Computed properties of Mn2NiZnC (P4/mmm)

This crystal was derived from Mn2CoZnC (P4/mmm) by replacing Co by Ni.

PBEsol: plane-wave DFT (VASP), gave the structure
PET-OMat-S: machine-learned potential, relaxed for itself
SCAN: meta-GGA DFT (VASP), relaxed for itself

Computing times, on virtual CPUs of a shared Intel Xeon server
Method | k-points | One run
PBEsol (VASP) | 9×9×10 | not given
SCAN (VASP) | 9×9×10 | not given
PET-OMat-S | n/a | under 1 s on 1 CPU
PBEsol+DMFT (w2dynamics) | 16×16×16 | 10 min on 8 CPUs
One run is the wall time to compute the 5-atom cell from scratch, at fixed geometry with those k-points, plus any analysis of its bands, orbitals and charges, which differs between methods. DMFT's k-points and times are for primitive cells, which can have fewer atoms, and one run covers its bands and all the iterations of its loop.

The formation energy's elemental references include diamond-cubic C and antiferromagnetic fcc Mn. The anisotropy is the energy with the spins across an axis, as a mean over such directions, less that with them along it. Here that axis is the crystal's main axis of symmetry. It is the spin-orbit part alone, with no dipolar or shape energy, for a perfectly ordered crystal at 0 K, from the magnetic force theorem on a finer k-mesh than the one listed (in the first method, 17×17×17). In tests on 17 metals, PBEsol gave the measured sign for 16, but came within a factor of two for only 10. Bulk Mn2NiZnC was computed with parallel spins. At its relaxed geometry under PBEsol, the lower of two antiparallel starts ends about 30 meV per magnetic atom higher, and no other order was tried.

The crystal is tetragonal (P4/mmm). Its primitive cell in extended XYZ format, in Å:
5
Lattice="3.7817 0 0 0 3.7817 0 0 0 3.7605" pbc="T T T"
C 0 0 1.88
Mn 0 1.891 1.88
Mn 1.891 0 1.88
Ni 0 0 0
Zn 1.891 1.891 0

Formation energy (eV/atom): PBEsol gives −0.065, PET-OMat-S gives −0.098
Spin moment per atom (μB): PBEsol gives 0.81, SCAN gives 1.34
Volume per atom (Å³): PBEsol gives 10.76, PET-OMat-S gives 11.06
Magnetocrystalline anisotropy (positive for an easy axis), in meV/atom: PBEsol gives 0.244

It has no band gap in PBEsol, and the states at the Fermi level are mainly Mn d and Ni d. VdW-DF2 in the program VASP disagrees on the volume per atom, giving 11.98 Å³. Dynamical mean-field theory (PBEsol+DMFT in w2dynamics; U = 6 eV and J = 0.76 eV on Mn d; U = 8.5 eV and J = 0.93 eV on Ni d) describes the paramagnet at 600 K. Such results depend on U and J. The paramagnet is a bad metal, in which d electrons of Mn scatter too strongly to form quasiparticles, so it has no mass enhancement. It has unscreened d moments of up to 2.0 μB.

At 0 K, PBEsol finds no imaginary vibration at the zone centre.